Relaxed structures: InSb

Biaxial strain was applied to InSb in the (001) plane. Positive strain is tensile. The atoms and the rest of the lattice relaxed, so that the only stress is the imposed one.

InSb (F-43m), +1% biaxial strain in the (001) plane, relaxed in PBEsol (VASP):
{"group": "I-4m2", "cell": {"a": 4.658, "c": 6.448}, "sites": [["In", "2a", 0, 0, 0], ["Sb", "2c", 0, 0.5, 0.25]]}

InSb (F-43m), +1% biaxial strain in the (001) plane, relaxed in PBE (CP2K):
{"group": "I-4m2", "cell": {"a": 4.752, "c": 6.583}, "sites": [["In", "2a", 0, 0, 0], ["Sb", "2c", 0, 0.5, 0.25]]}

InSb (F-43m), +2% biaxial strain in the (001) plane, relaxed in PBEsol (VASP):
{"group": "I-4m2", "cell": {"a": 4.704, "c": 6.376}, "sites": [["In", "2a", 0, 0, 0], ["Sb", "2c", 0, 0.5, 0.25]]}

InSb (F-43m), +2% biaxial strain in the (001) plane, relaxed in PBE (CP2K):
{"group": "I-4m2", "cell": {"a": 4.799, "c": 6.514}, "sites": [["In", "2a", 0, 0, 0], ["Sb", "2c", 0, 0.5, 0.25]]}

InSb (F-43m), +3% biaxial strain in the (001) plane, relaxed in PBEsol (VASP):
{"group": "I-4m2", "cell": {"a": 4.75, "c": 6.302}, "sites": [["In", "2a", 0, 0, 0], ["Sb", "2d", 0, 0.5, 0.75]]}

InSb (F-43m), +3% biaxial strain in the (001) plane, relaxed in PBE (GPAW):
{"group": "I-4m2", "cell": {"a": 4.82, "c": 6.41}, "sites": [["In", "2a", 0, 0, 0], ["Sb", "2d", 0, 0.5, 0.75]]}

InSb (F-43m), +3% biaxial strain in the (001) plane, other dimensions held, relaxed in PBEsol (VASP):
{"group": "I-4m2", "cell": {"a": 4.75, "c": 6.522}, "sites": [["In", "2a", 0, 0, 0], ["Sb", "2d", 0, 0.5, 0.75]]}

InSb (F-43m), +3% biaxial strain in the (001) plane, other dimensions held, relaxed in PBE (CP2K):
{"group": "I-4m2", "cell": {"a": 4.846, "c": 6.654}, "sites": [["In", "2a", 0, 0, 0], ["Sb", "2c", 0, 0.5, 0.25]]}
